Trigonal ZrVSe3Te from first principles

This crystal was built from ZrTiSe3Te (P3m1; itself made from ZrSe2 by substitution) by replacing Ti by V.

How was it computed?
The geometry is from r2SCAN+rVV10 (our DFT code, 500 eV cutoff) under symmetry constraints. Single-point runs followed with the hybrid HSE06 (our DFT code). Values from rVV10 (our DFT code) follow a separate relaxation.

Computing times, on virtual CPUs of a shared AMD EPYC server
Method | k-points | One run
r2SCAN+rVV10 (our DFT code) | 12×12×3 | 1.7 min on 2 CPUs
rVV10 (our DFT code) | 12×12×3 | 88 s on 1 CPU
SCAN (VASP) | 12×12×3 | not given
mBEEF (VASP) | 12×12×3 | not given
HSE06 (our DFT code) | 11×11×3 | 3.7 min on 12 CPUs
HSE12 (VASP) | 7×7×2 | not given
PBEsol+DMFT (w2dynamics) | 10×10×4 | not given
One run is the wall time to compute the 6-atom cell from scratch, at fixed geometry with those k-points, plus any analysis of its bands, orbitals and charges, which differs between methods. DMFT's k-points and times are for primitive cells, which can have fewer atoms, and one run covers its bands and all the iterations of its loop.

r2SCAN+rVV10 tends to overstate a metal's moments. HSE06 tends to make a metal's bands too wide and its moments too large, so a GGA is often nearer to measurement. The density of states is a broadened average over interpolated bands, and can be 20% or more from the value at the Fermi level itself. Bulk ZrVSe3Te was computed with parallel spins. At its relaxed geometry under rVV10, the lower of two antiparallel starts ends within 15 meV per magnetic atom, so the true order is left open.

Where are the atoms?
Trigonal, P3m1 (No. 156), with a = 3.692 Å, c = 12.537 Å
V 1a (0, 0, 0.0199)
Se 1c (2/3, 1/3, 0.3639), 1b (1/3, 2/3, 0.1243), 1b (1/3, 2/3, 0.6212)
Zr 1a (0, 0, 0.4924)
Te 1c (2/3, 1/3, 0.8783)

What does the calculation predict?
Property | Method and value
Formation energy (eV/atom) | r2SCAN+rVV10 gives −1.092, rVV10 gives −0.860
Spin moment per atom (μB) | r2SCAN+rVV10 gives 0.20, HSE06 gives 0.24, rVV10 gives 0.18
Volume per atom (Å³) | r2SCAN+rVV10 gives 24.67, rVV10 gives 24.98
Bulk modulus (GPa) | rVV10 gives 34
Density of states at E_F (states/eV per atom) | r2SCAN+rVV10 gives 0.37, HSE06 gives 0.26, rVV10 gives 0.50

It has no band gap in r2SCAN+rVV10. It has none in HSE06 either. LDA in the program VASP disagrees on the volume per atom, giving 21.89 Å³. Dynamical mean-field theory (PBEsol+DMFT in w2dynamics; U = 4.9 eV and J = 0.64 eV on V d; a static U of 3 eV on Se p and 2 eV on Te p) describes the paramagnet at 600 K. Such results depend on U and J, and some true Mott insulators stay metals. The paramagnet is a metal whose quasiparticles are damped, so its mass enhancement is rough. It has a mass enhancement of 2.2 and unscreened d moments of up to 1.2 μB.

What is known of its stability?
At 0 K, r2SCAN+rVV10 finds it unstable, with imaginary vibration at the zone centre (down to 36i cm⁻¹), though rVV10 finds no imaginary vibration at the zone centre.